Trigonal Ca3Cu7ZnAg from first principles

This crystal was modelled from Ca3Cu7Zn2 (R-3m) by replacing 50% of the Zn by Mg in an ordered pattern, then rearranging the Mg and Zn atoms into a pattern of space group R-3m, then replacing Mg by Ag.

We optimised the atoms and lattice with plane-wave r2SCAN in our DFT code, keeping the symmetry. For comparison we relaxed it with PBEsol (our DFT code) and the machine-learned potential PET-OMAD-S.

Computing times, on virtual CPUs of a shared AMD EPYC server
Method | k-points | One run
r2SCAN (our DFT code) | 7×7×7 | 2.8 min on 4 CPUs
r2SCAN (VASP) | 7×7×7 | not given
PBEsol (our DFT code) | 7×7×7 | 3.1 min on 2 CPUs
r2SCAN+rVV10 (our DFT code) | 7×7×7 | 74 s on 4 CPUs
MS-PBEl (VASP) | 7×7×7 | not given
PET-OMAD-S | n/a | under 1 s on 1 CPU
One run is the wall time to compute the 24-atom cell from scratch, at fixed geometry with those k-points, plus any analysis of its bands, orbitals and charges, which differs between methods.

The density of states is a broadened average over interpolated bands, and can be 20% or more from the value at the Fermi level itself.

data_Ca3Cu7ZnAg
_symmetry_space_group_name_H-M 'R-3m'
_symmetry_Int_Tables_number 166
_cell_length_a 5.212
_cell_length_b 5.212
_cell_length_c 50.82
_cell_angle_alpha 90
_cell_angle_beta 90
_cell_angle_gamma 120
loop_
_atom_site_label
_atom_site_fract_x
_atom_site_fract_y
_atom_site_fract_z
Ca1 0 0 0
Ca2 0 0 0.5
Ca3 0 0 0.0695
Ca4 0 0 0.4281
Cu1 0 0 0.2515
Cu2 0.5023 0.0045 0.0402
Cu3 0.3371 0.1685 0.123
Ag1 0 0 0.1659
Zn1 0 0 0.3342

Property | r2SCAN | PBEsol | PET-OMAD-S
Formation energy (eV/atom) | −0.123 | −0.128 | −0.133
Volume per atom (Å³) | 16.61 | 16.22 | 16.23
Bulk modulus (GPa) | n/a | n/a | 78
Density of states within 0.4 eV of E_F (states/eV per atom) | 0.43 | 0.45 | n/a

It has no band gap in r2SCAN.

At 0 K, PET-OMAD-S finds no imaginary vibration at the zone centre.